Relaxed structures: CaZnSi2N4

In CaZnSi2N4, every Ca atom was replaced by Mg or Sr. Each began in the structure of CaZnSi2N4, and the atoms and the lattice relaxed within its symmetry.

CaZnSi2N4 (I-4), relaxed in MS1 (VASP):
{"group": "I-4", "cell": {"a": 4.881, "c": 7.649}, "sites": [["Ca", "2a", 0, 0, 0], ["N", "8g", 0.1652, 0.2346, 0.3649], ["Si", "2b", 0, 0, 0.5], ["Si", "2c", 0, 0.5, 0.25], ["Zn", "2d", 0, 0.5, 0.75]]}

MgZnSi2N4 (I-4), relaxed in r2SCAN (VASP):
{"group": "I-4", "cell": {"a": 4.503, "c": 8.193}, "sites": [["Mg", "2a", 0, 0, 0], ["N", "8g", 0.1905, 0.2492, 0.3747], ["Si", "2b", 0, 0, 0.5], ["Si", "2c", 0, 0.5, 0.25], ["Zn", "2d", 0, 0.5, 0.75]]}

MgZnSi2N4 (I-4), relaxed in PBEsol (VASP):
{"group": "I-4", "cell": {"a": 4.504, "c": 8.216}, "sites": [["Mg", "2a", 0, 0, 0], ["N", "8g", 0.192, 0.2485, 0.3743], ["Si", "2b", 0, 0, 0.5], ["Si", "2c", 0, 0.5, 0.25], ["Zn", "2d", 0, 0.5, 0.75]]}

MgZnSi2N4 (I-4), relaxed in MS1 (VASP):
{"group": "I-4", "cell": {"a": 4.511, "c": 8.217}, "sites": [["Mg", "2a", 0, 0, 0], ["N", "8g", 0.1899, 0.2498, 0.375], ["Si", "2b", 0, 0, 0.5], ["Si", "2c", 0, 0.5, 0.25], ["Zn", "2d", 0, 0.5, 0.75]]}

SrZnSi2N4 (I-4), relaxed in PBEsol (VASP):
{"group": "I-4", "cell": {"a": 4.998, "c": 7.519}, "sites": [["N", "8g", 0.158, 0.228, 0.359], ["Si", "2b", 0, 0, 0.5], ["Si", "2c", 0, 0.5, 0.25], ["Sr", "2a", 0, 0, 0], ["Zn", "2d", 0, 0.5, 0.75]]}

SrZnSi2N4 (I-4), relaxed in MS1 (VASP):
{"group": "I-4", "cell": {"a": 5.006, "c": 7.622}, "sites": [["N", "8g", 0.1531, 0.2302, 0.3609], ["Si", "2b", 0, 0, 0.5], ["Si", "2c", 0, 0.5, 0.25], ["Sr", "2a", 0, 0, 0], ["Zn", "2d", 0, 0.5, 0.75]]}

SrZnSi2N4 (I-4), relaxed in WC (SIESTA):
{"group": "I-4", "cell": {"a": 5.038, "c": 7.43}, "sites": [["N", "8g", 0.1595, 0.2275, 0.3583], ["Si", "2b", 0, 0, 0.5], ["Si", "2c", 0, 0.5, 0.25], ["Sr", "2a", 0, 0, 0], ["Zn", "2d", 0, 0.5, 0.75]]}

SrZnSi2N4 (I-4), held on the lattice of CaZnSi2N4, relaxed in r2SCAN (VASP):
{"group": "I-4", "cell": {"a": 4.859, "c": 7.618}, "sites": [["N", "8g", 0.1585, 0.2271, 0.3592], ["Si", "2b", 0, 0, 0.5], ["Si", "2c", 0, 0.5, 0.25], ["Sr", "2a", 0, 0, 0], ["Zn", "2d", 0, 0.5, 0.75]]}

SrZnSi2N4 (I-4), held on the lattice of CaZnSi2N4, relaxed in PBEsol (VASP):
{"group": "I-4", "cell": {"a": 4.844, "c": 7.635}, "sites": [["N", "8g", 0.162, 0.2261, 0.3585], ["Si", "2b", 0, 0, 0.5], ["Si", "2c", 0, 0.5, 0.25], ["Sr", "2a", 0, 0, 0], ["Zn", "2d", 0, 0.5, 0.75]]}

SrZnSi2N4 (I-4), held on the lattice of CaZnSi2N4, relaxed in MS1 (VASP):
{"group": "I-4", "cell": {"a": 4.881, "c": 7.649}, "sites": [["N", "8g", 0.1573, 0.2282, 0.3599], ["Si", "2b", 0, 0, 0.5], ["Si", "2c", 0, 0.5, 0.25], ["Sr", "2a", 0, 0, 0], ["Zn", "2d", 0, 0.5, 0.75]]}
